Relaxed structures: CuPbF6

Films of CuPbF6 were cut with (10-10) or (11-20) faces. Each has the bulk's composition, and bare surfaces. The in-plane lattice was held at the bulk's, and all atoms relaxed.

CuPbF6 (R-3), spin-polarized, relaxed in r2SCAN:
{"group": "R-3", "cell": {"a": 5.257, "c": 14.188}, "sites": [["Cu", "3b", 0, 0, 0.5], ["F", "18f", 0.0142, 0.3818, 0.2473], ["Pb", "3a", 0, 0, 0]]}

The (11-20) surface of CuPbF6 (R-3), 10.8 Å film, spin-polarized, relaxed in r2SCAN:
32
Lattice="7.6929 -0.1199 0 -0.4294 5.6036 0 0 0 23.3057" pbc="T T F"
F 4.067 3.889 6.006
F 6.74 1.494 6.814
F 1.557 2.867 7.12
Pb 3.58 2.928 7.669
Cu 7.354 2.845 7.759
F 3.413 1.04 8.404
F 5.522 3.181 8.432
F 0.156 4.625 8.568
F 3.001 4.012 9.368
F 0.346 1.852 9.454
F 5.647 0.054 9.728
Pb 7.682 -0.077 10.315
Cu 3.833 0.034 10.328
F 2.028 0.036 10.949
F 4.141 1.724 11.167
F 6.906 3.758 11.267
F 3.989 4.468 12.038
F 7.183 0.898 12.138
F 1.603 2.705 12.357
Cu -0.201 2.708 12.978
Pb 3.642 2.699 12.991
F 5.678 2.568 13.578
F 3.285 0.89 13.852
F 0.201 4.334 13.938
F 3.046 3.72 14.737
F 0.219 1.702 14.902
F 5.373 5.044 14.873
Cu 3.541 5.38 15.547
Pb -0.378 5.418 15.637
F 1.645 5.479 16.186
F 4.585 1.128 16.492
F 6.829 4.337 17.299

The (11-20) surface of CuPbF6 (R-3), 10.8 Å film, spin-polarized, relaxed in PBEsol:
32
Lattice="7.7949 -0.0002 0 -0.3477 5.6227 0 0 0 23.3057" pbc="T T F"
F 4.018 3.978 5.837
F 7.018 1.706 6.511
F 1.578 2.884 7.051
Pb 3.641 3.015 7.546
Cu 7.508 2.965 7.632
F 5.663 3.25 8.169
F 3.547 1.157 8.433
F 0.16 4.578 8.527
F 3.112 4.137 9.249
F 0.197 1.818 9.296
F 5.712 0.028 9.732
Pb 7.776 0.032 10.302
Cu 3.884 0.097 10.264
F 2.059 0.151 10.822
F 4.226 1.728 11.194
F 7.198 3.905 11.374
F 3.973 4.529 11.931
F 7.292 1.083 12.112
F 1.665 2.661 12.484
Cu -0.161 2.714 13.041
Pb 3.742 2.779 13.004
F 5.806 2.783 13.573
F 3.526 0.993 14.009
F 0.264 4.297 14.056
F 3.216 3.856 14.779
F 0.177 1.654 14.873
F 5.507 5.184 15.137
Cu 3.663 5.469 15.674
Pb -0.265 5.419 15.76
F 1.798 5.55 16.255
F 4.501 1.105 16.795
F 7.153 4.456 17.469
